Computed properties of YSc4InN6 (Pmmm)

YSc4InN6 was built from YSc4AlN6 (Pmmm; itself made from ScN by substitution) by replacing Al by In.

How was it computed?
Structure relaxed by HSE06 in our DFT code. Relaxed separately: r2SCAN (our DFT code) and the machine-learned potential PET-OMAD-S+D3(BJ).

Computing times, on virtual CPUs of a shared AMD EPYC server
Method | k-points | One run
HSE06 (our DFT code) | 8×6×3 | 84 s on 2 CPUs
HSE06 (VASP) | 5×4×2 | not given
r2SCAN (our DFT code) | 8×6×3 | 39 s on 1 CPU
LAK (VASP) | 8×6×3 | not given
HISS (our DFT code) | 5×3×2 | 54 s on 1 CPU
PET-OMAD-S+D3(BJ) | n/a | under 1 s on 1 CPU
One run is the wall time to compute the 12-atom cell from scratch, at fixed geometry with those k-points, plus any analysis of its bands, orbitals and charges, which differs between methods. Semilocal runs correct the energies, forces and stresses of HSE06 (VASP) for a coarse k-mesh, and a single run's time leaves them out.

What does the calculation predict?
Property | Method and value
Band gap (eV) | HSE06 gives 1.41, r2SCAN gives 0.80
Formation energy (eV/atom) | HSE06 gives −1.609, r2SCAN gives −1.730, PET-OMAD-S+D3(BJ) gives −1.766
Volume per atom (Å³) | HSE06 gives 12.06, r2SCAN gives 12.16, PET-OMAD-S+D3(BJ) gives 11.63
Bulk modulus (GPa) | PET-OMAD-S+D3(BJ) gives 200

In HSE06 the gap is indirect; the valence edge is mainly N p. The hybrid HISS in our DFT code disagrees on the band gap, giving 1.99 eV. Local-orbital LDA in the program CP2K disagrees on the band gap, giving 0.23 eV.

What is known of its stability?
At 0 K, PBEsol in our DFT code finds no imaginary vibration at the zone centre.

Where are the atoms?
data_YSc4InN6
_symmetry_space_group_name_H-M 'Pmmm'
_symmetry_Int_Tables_number 47
_cell_length_a 3.241
_cell_length_b 4.604
_cell_length_c 9.703
_cell_angle_alpha 90
_cell_angle_beta 90
_cell_angle_gamma 90
loop_
_atom_site_label
_atom_site_fract_x
_atom_site_fract_y
_atom_site_fract_z
N1 0 0.5 0
N2 0.5 0 0.1784
N3 0 0.5 0.3277
N4 0.5 0 0.5
In1 0.5 0.5 0.5
Sc1 0.5 0.5 0.1722
Sc2 0 0 0.3363
Y1 0 0 0